Relaxed structures: La12Y3In

One point defect at a time was put into La12Y3In: La-on-Y antisite (site 1 of 2); In interstitial. The perfect cell has 32 atoms. Its lattice was held, and the atoms relaxed.

La12Y3In (P4/mmm), relaxed in r2SCAN:
{"group": "P4/mmm", "cell": {"a": 5.176, "c": 21.084}, "sites": [["In", "1d", 0.5, 0.5, 0.5], ["La", "1a", 0, 0, 0], ["La", "1b", 0, 0, 0.5], ["La", "2g", 0, 0, 0.2502], ["La", "4i", 0, 0.5, 0.1263], ["La", "4i", 0, 0.5, 0.3796], ["Y", "1c", 0.5, 0.5, 0], ["Y", "2h", 0.5, 0.5, 0.2517]]}

La12Y3In (P4/mmm), relaxed in PBEsol:
{"group": "P4/mmm", "cell": {"a": 5.056, "c": 20.442}, "sites": [["In", "1d", 0.5, 0.5, 0.5], ["La", "1a", 0, 0, 0], ["La", "1b", 0, 0, 0.5], ["La", "2g", 0, 0, 0.2494], ["La", "4i", 0, 0.5, 0.1261], ["La", "4i", 0, 0.5, 0.3788], ["Y", "1c", 0.5, 0.5, 0], ["Y", "2h", 0.5, 0.5, 0.2519]]}

A neutral La-on-Y antisite (site 1 of 2) in La12Y3In (P4/mmm), 32-atom cell, relaxed in r2SCAN:
{"group": "I4/mmm", "cell": {"a": 7.32, "c": 42.168}, "sites": [["In", "4e", 0, 0, 0.2498], ["La", "2a", 0, 0, 0], ["La", "4c", 0, 0.5, 0], ["La", "4d", 0, 0.5, 0.25], ["La", "8g", 0, 0.5, 0.1255], ["La", "16m", 0.2498, 0.2498, 0.3101], ["La", "16m", 0.2498, 0.2498, 0.4367], ["Y", "2b", 0, 0, 0.5], ["Y", "4e", 0, 0, 0.1261], ["Y", "4e", 0, 0, 0.3738]]}

A neutral La-on-Y antisite (site 1 of 2) in La12Y3In (P4/mmm), 32-atom cell, relaxed in PBEsol:
{"group": "I4/mmm", "cell": {"a": 7.151, "c": 40.884}, "sites": [["In", "4e", 0, 0, 0.2499], ["La", "2a", 0, 0, 0], ["La", "4c", 0, 0.5, 0], ["La", "4d", 0, 0.5, 0.25], ["La", "8g", 0, 0.5, 0.1248], ["La", "16m", 0.2493, 0.2493, 0.0632], ["La", "16m", 0.2499, 0.2499, 0.1895], ["Y", "2b", 0, 0, 0.5], ["Y", "4e", 0, 0, 0.1261], ["Y", "4e", 0, 0, 0.3738]]}

A neutral In interstitial in La12Y3In (P4/mmm), 32-atom cell, relaxed in r2SCAN:
{"group": "I4/m", "cell": {"a": 7.32, "c": 42.168}, "sites": [["In", "2a", 0, 0, 0], ["In", "4e", 0, 0, 0.4675], ["La", "4c", 0, 0.5, 0], ["La", "4d", 0, 0.5, 0.25], ["La", "8g", 0, 0.5, 0.1276], ["La", "16i", 0.1875, 0.2498, 0.0643], ["La", "16i", 0.2075, 0.2632, 0.3122], ["Y", "4e", 0, 0, 0.1334], ["Y", "4e", 0, 0, 0.2454], ["Y", "4e", 0, 0, 0.3816]]}

A neutral In interstitial in La12Y3In (P4/mmm), 32-atom cell, relaxed in PBEsol:
{"group": "I4/m", "cell": {"a": 7.151, "c": 40.884}, "sites": [["In", "2a", 0, 0, 0], ["In", "4e", 0, 0, 0.467], ["La", "4c", 0, 0.5, 0], ["La", "4d", 0, 0.5, 0.25], ["La", "8g", 0, 0.5, 0.128], ["La", "16i", 0.1951, 0.2397, 0.0651], ["La", "16i", 0.2194, 0.2584, 0.312], ["Y", "4e", 0, 0, 0.1335], ["Y", "4e", 0, 0, 0.2464], ["Y", "4e", 0, 0, 0.3807]]}
